Computed properties of BaCuInSn (R3m)

This crystal was derived from BaPdInSn (R3m) by replacing Pd by Cu.

Method
Structure relaxed by r2SCAN in our DFT code. Relaxed separately: PBEsol (our DFT code).

Computing times, on virtual CPUs of a shared AMD EPYC server
Method | k-points | One run
r2SCAN (our DFT code) | 10×10×10 | 1.8 min on 1 CPU
PBEsol (our DFT code) | 10×10×10 | 61 s on 1 CPU
SCAN (VASP) | 10×10×10 | not given
TM (VASP) | 10×10×10 | not given
HSE06 (our DFT code) | 8×8×8 | 55 s on 6 CPUs
One run is the wall time to compute the 4-atom cell from scratch, at fixed geometry with those k-points, plus any analysis of its bands, orbitals and charges, which differs between methods.

The plasma energy is the unscreened one, from the bands' slopes on the Fermi surface, which was sampled on a fine grid of its own, and not on the k-mesh. It is not the plasmon's energy, which is shifted by transitions between bands. Among metals that have been measured, Drude fits to optical data mostly come within 10% of such values for simple and noble metals. They are up to about 40% lower for transition metals and their compounds, and lower still for strongly correlated ones. The mean over directions is a root mean square, and can be far from the value in any one direction: here the values in the basal plane and along c differ by a factor of up to 1.8. The resistivity is only the part that phonons cause in a perfect, ordered crystal, by the Boltzmann equation with harmonic phonons and no thermal expansion. In tests, half of 74 compounds measured 1.1 to 2 times r2SCAN's value, or 1.2 to 2.1 times PBEsol's, in part from their defects. A quarter measured more, carbides often several times as much, and a few about a third less than was computed. The mean over directions is the inverse of the mean conductivity, and is near a polycrystal's value.

Structure
The crystal is trigonal (R3m). Its primitive cell in extended XYZ format, in Å:
4
Lattice="-2.2587 3.9122 0 2.2587 3.9122 0 -2.2587 -1.3041 -6.5303" pbc="T T T"
Cu -2.259 3.912 -3.435
In -2.259 1.304 -4.124
Sn 0 2.608 -2.484
Ba -2.259 3.912 -0.037

Properties
Method | Formation energy (eV/atom) | Volume per atom (Å³) | Resistivity from phonons at 300 K (mean over directions), in μΩ cm | Drude plasma energy (mean over directions), in eV
r2SCAN | −0.384 | 28.85 | 40.3 | 3.18
PBEsol | −0.338 | 27.76 | 39.8 | 3.33

It has no band gap in r2SCAN. It has none in HSE06 either.

Stability
At 0 K, r2SCAN finds no imaginary vibration in a supercell of 256 atoms.